Crystal record: CsRbAl2BrCl5 (Imm2)

CsRbAl2BrCl5 was built from Cs2Tl2BrCl5 (I4mm; itself made from CsTlCl3 by substitution) by replacing 50% of the Cs by Rb in an ordered pattern, then replacing Tl by Al.

How was it computed?
Structure relaxed by PBEsol in the program VASP. Also run on that structure: the hybrid HSE06@PBE (GPAW) and TPSS (VASP). Relaxed separately: the machine-learned potential PET-OMat-S+D3(BJ).

Computing times, on virtual CPUs of a shared server
Method | k-points | One run
PBEsol (VASP) | 4×4×4 | not given
TPSS (VASP) | 4×4×4 | not given
HSE06@PBE (GPAW) | 2×2×2 | 63 s on 2 CPUs
PET-OMat-S+D3(BJ) | n/a | under 1 s on 1 CPU
One run is the wall time to compute the 10-atom cell from scratch, at fixed geometry with those k-points, plus any analysis of its bands, orbitals and charges, which differs between methods.

A machine-learned potential finds that this structure, once disturbed, distorts and gains at least 38 meV per atom. The formation energy's elemental references include the Br2 molecule.

Where are the atoms?
Orthorhombic, Imm2 (No. 44), with a = 7.253 Å, b = 7.322 Å, c = 10.643 Å
Cl 8e (0.273, 0.275, 0.4998), 2a (0, 0, 0.7757)
Br 2a (0, 0, 0.2370)
Rb 2b (1/2, 0, 0.2473)
Cs 2b (0, 1/2, 0.2488)
Al 2a (0, 0, 0.5003), 2a (0, 0, 0.9919)

Al has 1 Br at 2.61 to 2.80 and 5 Cl at 2.30 to 2.93 Å.

What does the calculation predict?
Band gap (eV): PBEsol gives 1.56, HSE06@PBE gives 2.36, TPSS gives 1.75
Formation energy (eV/atom): PBEsol gives −1.516, PET-OMat-S+D3(BJ) gives −1.716
Volume per atom (Å³): PBEsol gives 28.26, PET-OMat-S+D3(BJ) gives 28.85

In PBEsol the gap is indirect; the valence edge is mainly Al s and Cl p; the conduction edge is mainly Al s and Al p.

What is known of its stability?
At 0 K, PET-OMat-S+D3(BJ) finds a vibration that is very soft or unstable.